Pb4AsTe2Br (P-1)

Pb4AsTe2Br was modelled from Pb4AsTe2Br (C2/m; itself made from Pb2STe by substitution) by rearranging the As and Te atoms into a pattern of space group P-1.

How was it computed?
Structure relaxed by PBE in the program VASP. Also run on that structure: the hybrid PBE0@PBE (GPAW). Relaxed separately: the machine-learned potential PET-OMAD-S.

Computing times, on virtual CPUs of a shared server
Method | k-points | One run
PBE (VASP) | 3×3×3 | not given
PBE0@PBE (GPAW) | 2×2×2 | 4.3 min on 8 CPUs
PET-OMAD-S | n/a | under 1 s on 1 CPU
One run is the wall time to compute the 16-atom cell from scratch, at fixed geometry with those k-points, plus any analysis of its bands, orbitals and charges, which differs between methods.

Spin-orbit coupling is left out of the properties listed below, though the crystal holds Pb and Te. The formation energy's elemental references include the Br2 molecule.

Where are the atoms?
{"space_group": "P-1 (No. 2)", "abc_angstrom": [7.967, 9.056, 9.142], "angles": [119.69, 90.63, 106.51], "sites": [["Te", "2i", 0.9913, 0.2477, 0.2471], ["Br", "2i", 0.0022, 0.7513, 0.2514], ["As", "2i", 0.4991, 0.249, 0.5004], ["Te", "2i", 0.4944, 0.2485, 0.0011], ["Pb", "2i", 0.2701, 0.5155, 0.158], ["Pb", "2i", 0.7184, 0.0082, 0.3843], ["Pb", "2i", 0.2765, 0.5064, 0.6016], ["Pb", "2i", 0.2546, 0.0169, 0.1426]]}

What is known of its stability?
At 0 K, PET-OMAD-S finds no imaginary vibration at the zone centre.

What does the calculation predict?
Property | PBE | PBE0@PBE | PET-OMAD-S
Band gap (eV) | 0.34 | 1.23 | n/a
Formation energy (eV/atom) | −0.419 | n/a | −0.386
Volume per atom (Å³) | 33.76 | n/a | 31.68
Bulk modulus (GPa) | n/a | n/a | 36

In PBE the gap is nearly direct in this ordered cell; the valence edge is mainly As p, Pb s and Te p. mBJ in the program VASP has no result, as it failed a test of convergence.